LuTaO4 (Pc)

This crystal was built from ScTaO4 (Pc; itself made from HfO2 by substitution) by replacing Sc by Lu.

Method
We optimised the atoms and lattice with plane-wave LDA, keeping the symmetry. We then ran the hybrid HSE06 on the result. For comparison we relaxed it with r2SCAN+rVV10.

Computing times, on virtual CPUs of a shared Intel Xeon (Granite Rapids) server
Method | k-points | One run
LDA | 5×5×5 | 2.2 min on 1 CPU
r2SCAN+rVV10 | 5×5×5 | 1.9 min on 4 CPUs
HSE06 | 3×3×3 | 4.4 min on 1 CPU
One run is the wall time to compute the 12-atom cell from scratch, at fixed geometry with those k-points, plus any analysis of its bands, orbitals and charges, which differs between methods.

In LDA, the conduction edge lies off the points of symmetry and was only roughly located, which at times puts the electron mass 10% or more off. In LDA, the valence edge lies off the points of symmetry and was only roughly located, which at times puts the hole mass 10% or more off.

Structure
data_LuTaO4
_symmetry_space_group_name_H-M 'Pc'
_symmetry_Int_Tables_number 7
_cell_length_a 5.103
_cell_length_b 5.033
_cell_length_c 5.453
_cell_angle_alpha 90
_cell_angle_beta 95.43
_cell_angle_gamma 90
loop_
_atom_site_label
_atom_site_fract_x
_atom_site_fract_y
_atom_site_fract_z
O1 0.445 0.4304 0.4064
O2 0.5667 0.0453 0.0465
O3 0.0384 0.0426 0.4056
O4 0.9176 0.5261 0.1224
Lu1 0.2814 0.2241 0.7195
Ta1 0.751 0.263 0.2996

Lu has 7 O at 2.14 to 2.37 Å; Ta has 6 O at 1.89 to 2.31 Å.

Properties
Band gap (eV): LDA gives 3.58, HSE06 gives 5.32, r2SCAN+rVV10 gives 4.17
Formation energy (eV/atom): LDA gives −3.548, r2SCAN+rVV10 gives −3.555
Volume per atom (Å³): LDA gives 11.62, r2SCAN+rVV10 gives 11.98
Bulk modulus (GPa): LDA gives 172
Harmonic-mean electron mass (m_e): LDA gives 1.609
Harmonic-mean hole mass (m_e): LDA gives 2.44
Shear modulus (GPa): LDA gives 74
Debye temperature from elasticity (K): LDA gives 399

In LDA the gap is direct; the valence edge is mainly O p; the conduction edge is mainly Ta d. The machine-learned potential MACE-MPA-0 has no result, as it relaxes the parent to another structure.

Experiment
A sample of this composition has been made, with a cell that fits P2/c (Dias et al., 2016).

Stability
At 0 K, LDA finds no imaginary vibration at the zone centre.